Relaxed structures: CrCl3

One point defect at a time was put into CrCl3: Cl vacancy; Cr vacancy. The perfect cell has 32 atoms. Its lattice was held, and the atoms relaxed.

CrCl3 (R-3), spin-polarized, relaxed in r2SCAN+rVV10 (VASP):
{"group": "R-3", "cell": {"a": 5.95, "c": 17.151}, "sites": [["Cl", "18f", 0.0007, 0.6477, 0.9223], ["Cr", "6c", 0, 0, 0.3335]]}

A neutral Cl vacancy in CrCl3 (R-3), 32-atom cell, spin-polarized, relaxed in r2SCAN+rVV10 (VASP):
31
Lattice="0 -6.8706 -5.7169 -5.9501 3.4353 -5.7169 5.9501 3.4353 -5.7169" pbc="T T T"
Cl -1.012 -1.608 -12.778
Cl 1.943 -0.058 -12.755
Cl -0.875 1.716 -12.781
Cr -2.942 -1.733 -11.458
Cr 2.983 -1.7 -11.443
Cr 0.01 0.016 -11.433
Cr -0.037 3.447 -11.438
Cl -1.992 3.522 -10.152
Cl -2.04 -3.436 -10.122
Cl 3.84 -3.43 -10.12
Cl -4.877 -1.685 -10.136
Cl 1.066 -1.597 -10.101
Cl -1.919 -0.107 -10.104
Cl 4.048 -0.114 -10.094
Cl 0.834 1.745 -10.081
Cl 0.912 5.067 -10.044
Cl -1.04 -5.052 -7.061
Cl 1.94 -3.548 -7.059
Cl 1.854 0.177 -7.104
Cl 4.88 1.627 -7.072
Cl -3.742 3.404 -7.098
Cl 2.085 3.471 -7.072
Cl -0.861 -1.716 -7.022
Cl -4.013 0.106 -7.01
Cr 2.946 1.743 -5.751
Cr 0.026 -3.464 -5.71
Cr 0.049 -0.084 -5.62
Cr -3.066 1.715 -5.607
Cl -1.91 0.11 -4.395
Cl 1.013 1.666 -4.418
Cl 0.948 -1.821 -4.322

A neutral Cl vacancy in CrCl3 (R-3), 32-atom cell, spin-polarized, relaxed in rev-vdW-DF2 (VASP):
31
Lattice="0 -6.8686 -5.6994 -5.9484 3.4343 -5.6994 5.9484 3.4343 -5.6994" pbc="T T T"
Cl -1.009 -1.609 -12.739
Cl 1.944 -0.055 -12.714
Cl -0.876 1.716 -12.742
Cr -2.939 -1.734 -11.423
Cr 2.982 -1.699 -11.407
Cr 0.01 0.017 -11.396
Cr -0.038 3.448 -11.404
Cl -2.035 -3.441 -10.093
Cl 3.839 -3.43 -10.087
Cl -4.873 -1.683 -10.103
Cl 1.066 -1.596 -10.067
Cl -1.919 -0.107 -10.071
Cl 4.048 -0.114 -10.061
Cl -1.99 3.522 -10.118
Cl 0.83 1.746 -10.046
Cl 0.917 5.073 -10.02
Cl 1.847 0.175 -7.081
Cl 4.875 1.627 -7.053
Cl -3.738 3.397 -7.075
Cl 2.081 3.471 -7.05
Cl -1.038 -5.053 -7.039
Cl 1.941 -3.55 -7.04
Cl -0.864 -1.714 -7
Cl -4.009 0.106 -6.989
Cr 0.028 -3.463 -5.693
Cr 2.942 1.742 -5.733
Cr 0.041 -0.079 -5.605
Cr -3.057 1.71 -5.592
Cl -1.913 0.105 -4.379
Cl 1.007 1.665 -4.405
Cl 0.951 -1.814 -4.315

A neutral Cr vacancy in CrCl3 (R-3), 32-atom cell, spin-polarized, relaxed in r2SCAN+rVV10 (VASP):
{"group": "R3", "cell": {"a": 11.9, "c": 17.151}, "sites": [["Cl", "9b", 0.0096, 0.6678, 0.7435], ["Cl", "9b", 0.0097, 0.3413, 0.5897], ["Cl", "9b", 0.0143, 0.8402, 0.5872], ["Cl", "9b", 0.0154, 0.174, 0.7463], ["Cl", "9b", 0.1584, 0.4896, 0.7419], ["Cl", "9b", 0.1587, 0.6692, 0.5913], ["Cl", "9b", 0.1669, 0.1562, 0.2557], ["Cl", "9b", 0.1678, 0.0113, 0.4112], ["Cr", "3a", 0, 0, 0.3338], ["Cr", "9b", 0.0021, 0.501, 0.6665], ["Cr", "9b", 0.016, 0.5082, 0.3332]]}

A neutral Cr vacancy in CrCl3 (R-3), 32-atom cell, spin-polarized, relaxed in rev-vdW-DF2 (VASP):
{"group": "R3", "cell": {"a": 11.897, "c": 17.098}, "sites": [["Cl", "9b", 0.0094, 0.6673, 0.7433], ["Cl", "9b", 0.0097, 0.3419, 0.59], ["Cl", "9b", 0.017, 0.8405, 0.5863], ["Cl", "9b", 0.018, 0.1761, 0.747], ["Cl", "9b", 0.1584, 0.4905, 0.742], ["Cl", "9b", 0.1593, 0.6686, 0.5917], ["Cl", "9b", 0.167, 0.1562, 0.2555], ["Cl", "9b", 0.1677, 0.0113, 0.4111], ["Cr", "3a", 0, 0, 0.3335], ["Cr", "9b", 0.0022, 0.5011, 0.6666], ["Cr", "9b", 0.0163, 0.5083, 0.3332]]}
